Relaxed structures: Sc2In2AlN5

Biaxial strain was applied to Sc2In2AlN5 in the (0001) plane. Positive strain is tensile. The atoms and the rest of the lattice relaxed, so that the only stress is the imposed one.

Sc2In2AlN5 (R3m), -0.8% biaxial strain in the (0001) plane, relaxed in PBEsol (VASP):
{"group": "R3m", "cell": {"a": 3.138, "c": 38.824}, "sites": [["Al", "3a", 0, 0, 0.3981], ["In", "3a", 0, 0, 0.201], ["In", "3a", 0, 0, 0.7965], ["N", "3a", 0, 0, 0.0929], ["N", "3a", 0, 0, 0.3024], ["N", "3a", 0, 0, 0.4986], ["N", "3a", 0, 0, 0.7025], ["N", "3a", 0, 0, 0.9032], ["Sc", "3a", 0, 0, 0.0026], ["Sc", "3a", 0, 0, 0.6023]]}

Sc2In2AlN5 (R3m), +0.8% biaxial strain in the (0001) plane, relaxed in PBEsol (VASP):
{"group": "R3m", "cell": {"a": 3.188, "c": 38.527}, "sites": [["Al", "3a", 0, 0, 0.6019], ["In", "3a", 0, 0, 0.2033], ["In", "3a", 0, 0, 0.799], ["N", "3a", 0, 0, 0.0968], ["N", "3a", 0, 0, 0.2977], ["N", "3a", 0, 0, 0.5014], ["N", "3a", 0, 0, 0.6977], ["N", "3a", 0, 0, 0.907], ["Sc", "3a", 0, 0, 0.3978], ["Sc", "3a", 0, 0, 0.9974]]}

Sc2In2AlN5 (R3m), +1.6% biaxial strain in the (0001) plane, relaxed in PBEsol (VASP):
{"group": "R3m", "cell": {"a": 3.214, "c": 38.379}, "sites": [["Al", "3a", 0, 0, 0.6018], ["In", "3a", 0, 0, 0.2033], ["In", "3a", 0, 0, 0.799], ["N", "3a", 0, 0, 0.0969], ["N", "3a", 0, 0, 0.2978], ["N", "3a", 0, 0, 0.5013], ["N", "3a", 0, 0, 0.6978], ["N", "3a", 0, 0, 0.907], ["Sc", "3a", 0, 0, 0.3978], ["Sc", "3a", 0, 0, 0.9974]]}

Sc2In2AlN5 (R3m), +1.6% biaxial strain in the (0001) plane, other dimensions held, relaxed in PBEsol (VASP):
{"group": "R3m", "cell": {"a": 3.214, "c": 38.675}, "sites": [["Al", "3a", 0, 0, 0.6018], ["In", "3a", 0, 0, 0.2033], ["In", "3a", 0, 0, 0.799], ["N", "3a", 0, 0, 0.0969], ["N", "3a", 0, 0, 0.2978], ["N", "3a", 0, 0, 0.5013], ["N", "3a", 0, 0, 0.6978], ["N", "3a", 0, 0, 0.907], ["Sc", "3a", 0, 0, 0.3978], ["Sc", "3a", 0, 0, 0.9974]]}
